Relaxed structures: WMoS3Se

The amount of Bi in WMoS3Se was varied, by putting it in place of one S atom (site 2 of 3) in cells of 54, 24 and 12 atoms. In each cell the atoms and the lattice relaxed.

Bi substituting for S (site 2 of 3) in WMoS3Se (P3m1), 3.7% Bi, spin-polarized, relaxed in PBE+D3(BJ) (VASP):
{"group": "R3m", "cell": {"a": 9.564, "c": 37.316}, "sites": [["Bi", "3a", 0, 0, 0.3626], ["Mo", "9b", 0.22, 0.44, 0.9725], ["Mo", "9b", 0.2218, 0.4435, 0.3067], ["Mo", "9b", 0.2218, 0.4437, 0.6398], ["S", "3a", 0, 0, 0.014], ["S", "3a", 0, 0, 0.681], ["S", "9b", 0.2215, 0.4429, 0.0976], ["S", "9b", 0.2216, 0.1108, 0.8476], ["S", "9b", 0.2219, 0.111, 0.181], ["S", "9b", 0.222, 0.444, 0.181], ["S", "9b", 0.2221, 0.4443, 0.7636], ["S", "9b", 0.2222, 0.1111, 0.7636], ["S", "18c", 0, 0.333, 0.3478], ["Se", "3a", 0, 0, 0.2615], ["Se", "3a", 0, 0, 0.5942], ["Se", "3a", 0, 0, 0.9272], ["Se", "18c", 0.0006, 0.3324, 0.5934], ["W", "3a", 0, 0, 0.1389], ["W", "3a", 0, 0, 0.4726], ["W", "3a", 0, 0, 0.8055], ["W", "18c", 0.0004, 0.3341, 0.4725]]}

Bi substituting for S (site 2 of 3) in WMoS3Se (P3m1), 8.33% Bi, spin-polarized, relaxed in PBE+D3(BJ) (VASP):
{"group": "P3m1", "cell": {"a": 6.374, "c": 12.71}, "sites": [["Bi", "1a", 0, 0, 0.4168], ["Mo", "1c", "2/3", "1/3", 0.2476], ["Mo", "3d", 0.1674, 0.3348, 0.2457], ["S", "1c", "2/3", "1/3", 0.6301], ["S", "1c", "2/3", "1/3", 0.8772], ["S", "3d", 0.1664, 0.3328, 0.8771], ["S", "3d", 0.1677, 0.3354, 0.6311], ["S", "3d", 0.501, 0.0019, 0.3682], ["Se", "1a", 0, 0, 0.1136], ["Se", "3d", 0.5003, 0.0005, 0.1107], ["W", "1a", 0, 0, 0.7536], ["W", "3d", 0.5003, 0.0006, 0.7542]]}

Bi substituting for S (site 2 of 3) in WMoS3Se (P3m1), 16.7% Bi, relaxed in PBE+D3(BJ) (VASP):
12
Lattice="3.1962 0 0 -1.5981 2.768 0 0 0 25.5226" pbc="T T T"
Se 0 1.845 1.159
Mo 1.598 0.923 2.827
Bi 0 1.845 5.138
S 1.598 0.923 8.288
W 0 1.845 9.852
S 1.598 0.923 11.412
Se 0 1.845 14.388
Mo 1.598 0.923 16.104
S 0 1.845 17.64
S 1.598 0.923 20.549
W 0 1.845 22.109
S 1.598 0.923 23.67
